Trigonal Ir2Rh3Co5 from first principles

The starting structure is that of Co (P6_3/mmc), with 3/10 of the Co replaced by Rh and 1/5 of the Co replaced by Ir in one ordered arrangement.

We optimised the atoms and lattice with plane-wave PBEsol in our DFT code, keeping the symmetry. We then ran r2SCAN (Quantum ESPRESSO) and rMGGAC (VASP) on the result. For comparison we relaxed it with the machine-learned potential MACE-MPA-0.

Computing times, on virtual CPUs of a shared AMD EPYC server
Method | k-points | One run
PBEsol (our DFT code) | 13×13×2 | 1.7 min on 1 CPU
r2SCAN (Quantum ESPRESSO) | 13×13×2 | not given
rMGGAC (VASP) | 13×13×2 | not given
HSE06 (our DFT code) | 12×12×2 | 2.2 min on 16 CPUs
MACE-MPA-0 | n/a | under 1 s on 1 CPU
PBEsol+DMFT (w2dynamics) | 20×20×2 | not given
One run is the wall time to compute the 10-atom cell from scratch, at fixed geometry with those k-points, plus any analysis of its bands, orbitals and charges, which differs between methods. DMFT's k-points and times are for primitive cells, which can have fewer atoms, and one run covers its bands and all the iterations of its loop.

rMGGAC is the meta-GGA MGGAC with a revised correlation, which also depends on the kinetic energy density. The density of states is a broadened average over interpolated bands, and can be 20% or more from the value at the Fermi level itself. The spins were started parallel, and another order may lie lower.

Formation energy (eV/atom): PBEsol gives 0.071, MACE-MPA-0 gives 0.069
Bulk modulus (GPa): MACE-MPA-0 gives 260
Density of states within 0.4 eV of E_F (states/eV per atom): PBEsol gives 1.20, r2SCAN gives 1.00, rMGGAC gives 1.03

In Quantum ESPRESSO, PBEsol gives a density of states within 0.4 eV of E_F of 1.38 states/eV per atom. MS0 in the program VASP has no result, as it failed a test of convergence.

At 0 K, PBEsol finds no imaginary vibration at the zone centre. In PBEsol it is unstable against its elements.

The crystal is trigonal, P3m1 (No. 156), with a = 2.625 Å, c = 20.626 Å. Its sites are Co 1a (0, 0, 0.2624), 1b (1/3, 2/3, 0.3540), 1a (0, 0, 0.4476), 1b (1/3, 2/3, 0.5391), 1a (0, 0, 0.8472); Rh 1a (0, 0, 0.0545), 1b (1/3, 2/3, 0.7477), 1b (1/3, 2/3, 0.9458); Ir 1b (1/3, 2/3, 0.1629), 1a (0, 0, 0.6387).